Computed properties of Mo3PtSSe4Te3 (Pm)

This crystal was derived from Mo4SSe4Te3 (Pm; itself made from MoTe2 by substitution) by replacing 25% of the Mo by Pt in an ordered pattern.

Structure relaxed by rev-vdW-DF2 in the program VASP.

Computing times, on virtual CPUs of a shared server
Method | k-points | One run
rev-vdW-DF2 (VASP) | 5×9×2 | 2.5 min on 12 CPUs
One run is the wall time to compute the 12-atom cell from scratch, at fixed geometry with those k-points, plus any analysis of its bands, orbitals and charges, which differs between methods.

An atom moved by 1.4 Å as the cell relaxed, so its bonds may not be those that it was built with. A machine-learned potential finds that this structure, once disturbed, distorts and gains at least 7 meV per atom. The density of states is a broadened average over interpolated bands, and can be 20% or more from the value at the Fermi level itself. The formation energy's elemental references include the S8 molecule.

The crystal is monoclinic (Pm). Its primitive cell in POSCAR format:
Mo3PtSSe4Te3
1.0
5.8108 0 -0.4285
0 3.4517 0
-1.2021 0 13.577
S Se Pt Mo Te
1 4 1 3 3
Direct
0.2256 0 0.6336
0.17 0.5 0.4077
0.312 0 0.8687
0.6987 0 0.3566
0.8137 0.5 0.8604
0.2727 0 0.2889
0.1109 0.5 0.7426
0.8789 0.5 0.2486
0.5931 0 0.7426
0.3948 0.5 0.1571
0.7154 0.5 0.6026
0.814 0 0.0906

Method | Formation energy (eV/atom) | Volume per atom (Å³) | Density of states within 0.4 eV of E_F (states/eV per atom)
rev-vdW-DF2 | −0.420 | 22.54 | 0.23

It has no band gap in rev-vdW-DF2.